Relaxed structures: MnPt2Al

In MnPt2Al, every Pt atom was replaced by Fe, Ga or Au. Each began in the structure of MnPt2Al, and the atoms and the lattice relaxed within its symmetry.

MnPt2Al (Fm-3m), spin-polarized, unstable to distortion according to a learned potential, relaxed in PBE (VASP):
{"group": "Fm-3m", "cell": {"a": 6.195}, "sites": [["Al", "4a", 0, 0, 0], ["Mn", "4b", 0, 0, 0.5], ["Pt", "8c", 0.25, 0.25, 0.25]]}

MnAu2Al (Fm-3m), spin-polarized, relaxed in PBE (VASP):
{"group": "Fm-3m", "cell": {"a": 6.386}, "sites": [["Al", "4a", 0, 0, 0], ["Au", "8c", 0.25, 0.25, 0.25], ["Mn", "4b", 0, 0, 0.5]]}

MnGa2Al (Fm-3m), held on the lattice of MnPt2Al, spin-polarized, relaxed in PBE (VASP):
{"group": "Fm-3m", "cell": {"a": 6.195}, "sites": [["Al", "4a", 0, 0, 0], ["Ga", "8c", 0.25, 0.25, 0.25], ["Mn", "4b", 0, 0, 0.5]]}
